Orthorhombic NaLiGa2Se4 from first principles

NaLiGa2Se4 was built from NaLiAl2O4 (C2221; itself made from LiAlO2 by substitution) by replacing O by Se, then replacing Al by Ga.

Our DFT code relaxed the cell in PBEsol, with our DFT code's soft PAW datasets, plane waves to 420 eV, Gaussian smearing of 0.02 eV. That geometry also served for the hybrid HSE06@PBE (GPAW). A copy was also relaxed with the machine-learned potential PET-OMat-S.

Computing times, on virtual CPUs of a shared Intel Xeon (Granite Rapids) server
Method | k-points | One run
PBEsol (our DFT code) | 4×4×3 | 2.8 min on 1 CPU
r2SCAN (our DFT code) | 4×4×3 | 2 min on 1 CPU
HSE06@PBE (GPAW) | 2×2×2 | not given
PET-OMat-S | n/a | under 1 s on 1 CPU
One run is the wall time to compute the 16-atom cell from scratch, at fixed geometry with those k-points, plus any analysis of its bands, orbitals and charges, which differs between methods.

The crystal is orthorhombic (C2221). Its primitive cell in fractional coordinates:
a, b, c = 6.663, 6.663, 9.189 Å; α, β, γ = 90°, 90°, 92.8°
Li 0.8151 0.8151 0.25
Li 0.1849 0.1849 0.75
Se 0.7411 0.6772 0.9845
Se 0.8171 0.1969 0.2225
Se 0.1969 0.8171 0.2775
Se 0.1829 0.8031 0.7225
Se 0.8031 0.1829 0.7775
Se 0.3228 0.2589 0.0155
Se 0.6772 0.7411 0.5155
Se 0.2589 0.3228 0.4845
Na 0.3062 0.6938 0
Na 0.6938 0.3062 0.5
Ga 0.1782 0.1782 0.25
Ga 0.3151 0.6849 0.5
Ga 0.6849 0.3151 0
Ga 0.8218 0.8218 0.75

Property | PBEsol | HSE06@PBE | PET-OMat-S
Band gap (eV) | 1.89 | 2.82 | n/a
Formation energy (eV/atom) | −0.808 | n/a | −0.847
Volume per atom (Å³) | 25.47 | n/a | 26.99
Bulk modulus (GPa) | 26 | n/a | 27
Harmonic-mean electron mass (m_e) | 0.245 | n/a | n/a

In PBEsol the gap is direct; the valence edge is mainly Se p; the conduction edge is mainly Se p, Ga s and Se s.

At 0 K, PBEsol finds no imaginary vibration at the zone centre, though PET-OMat-S finds a vibration that is very soft or unstable.